Relaxed structures: ScCo4Al8

Biaxial strain was applied to ScCo4Al8 in the (110) plane. Positive strain is tensile. Indices refer to the conventional cell of the ordered crystal (I4/mmm). The atoms and the rest of the lattice relaxed, so that the only stress is the imposed one.

ScCo4Al8 (I4/mmm), -1.6% biaxial strain in the (110) plane, relaxed in PBEsol (VASP):
{"group": "Fmmm", "cell": {"a": 4.948, "b": 11.643, "c": 11.946}, "sites": [["Al", "16m", 0, 0.1102, 0.3903], ["Al", "16m", 0, 0.1672, 0.1679], ["Co", "8d", 0.25, 0, 0.25], ["Co", "8e", 0.25, 0.25, 0], ["Sc", "4a", 0, 0, 0]]}

ScCo4Al8 (I4/mmm), -0.8% biaxial strain in the (110) plane, relaxed in PBEsol (VASP):
{"group": "Fmmm", "cell": {"a": 4.988, "b": 11.738, "c": 11.888}, "sites": [["Al", "16m", 0, 0.1103, 0.3899], ["Al", "16m", 0, 0.1672, 0.1675], ["Co", "8d", 0.25, 0, 0.25], ["Co", "8e", 0.25, 0.25, 0], ["Sc", "4a", 0, 0, 0]]}

ScCo4Al8 (I4/mmm), +0.8% biaxial strain in the (110) plane, relaxed in PBEsol (VASP):
{"group": "Fmmm", "cell": {"a": 5.068, "b": 11.777, "c": 11.927}, "sites": [["Al", "16m", 0, 0.1108, 0.3894], ["Al", "16m", 0, 0.1667, 0.1671], ["Co", "8d", 0.25, 0, 0.25], ["Co", "8e", 0.25, 0.25, 0], ["Sc", "4a", 0, 0, 0]]}

ScCo4Al8 (I4/mmm), +1.6% biaxial strain in the (110) plane, relaxed in PBEsol (VASP):
{"group": "Fmmm", "cell": {"a": 5.109, "b": 11.723, "c": 12.022}, "sites": [["Al", "16m", 0, 0.1112, 0.3892], ["Al", "16m", 0, 0.1662, 0.1671], ["Co", "8d", 0.25, 0, 0.25], ["Co", "8e", 0.25, 0.25, 0], ["Sc", "4a", 0, 0, 0]]}

ScCo4Al8 (I4/mmm), +1.6% biaxial strain in the (110) plane, other dimensions held, relaxed in PBEsol (VASP):
{"group": "Fmmm", "cell": {"a": 5.109, "b": 11.833, "c": 12.022}, "sites": [["Al", "16m", 0, 0.1111, 0.3892], ["Al", "16m", 0, 0.1664, 0.1669], ["Co", "8d", 0.25, 0, 0.25], ["Co", "8e", 0.25, 0.25, 0], ["Sc", "4a", 0, 0, 0]]}
